Cubic Ba2NiMoS6 from first principles

This crystal was derived from Sr2NiMoO6 (Fm-3m) by replacing Sr by Ba, then replacing O by S.

The geometry is from PBEsol (Quantum ESPRESSO, 100 Ry cutoff) under symmetry constraints.

Computing times, on virtual CPUs of a shared server
Method | k-points | One run
PBEsol (Quantum ESPRESSO) | 6×6×6 | 1.9 min on 8 CPUs
One run is the wall time to compute the 10-atom cell from scratch, at fixed geometry with those k-points, plus any analysis of its bands, orbitals and charges, which differs between methods.

A machine-learned potential finds that this structure, once disturbed, distorts and gains at least 79 meV per atom. The density of states is a broadened average over interpolated bands, and can be 20% or more from the value at the Fermi level itself. The properties listed below are for a state with no moment on Ni. The formation energy's elemental references include the S8 molecule.

Formation energy (eV/atom): PBEsol gives −1.028
Volume per atom (Å³): PBEsol gives 20.56
Density of states at E_F (states/eV per atom): PBEsol gives 0.64

It has no band gap in PBEsol, and the states at the Fermi level are mainly S p, Mo d and Ni d.

The crystal is cubic (Fm-3m). Its primitive cell in extended XYZ format, in Å:
10
Lattice="-3.3123 -3.3123 4.6844 -3.3123 3.3123 4.6844 -6.6247 0 0" pbc="T T T"
S -4.944 1.681 4.684
S -6.625 0 7.061
S -6.625 0 2.308
S -8.305 1.681 4.684
S -8.305 -1.681 4.684
S -4.944 -1.681 4.684
Ni 0 0 0
Ba -3.312 0 2.342
Ba -9.937 0 7.027
Mo -6.625 0 4.684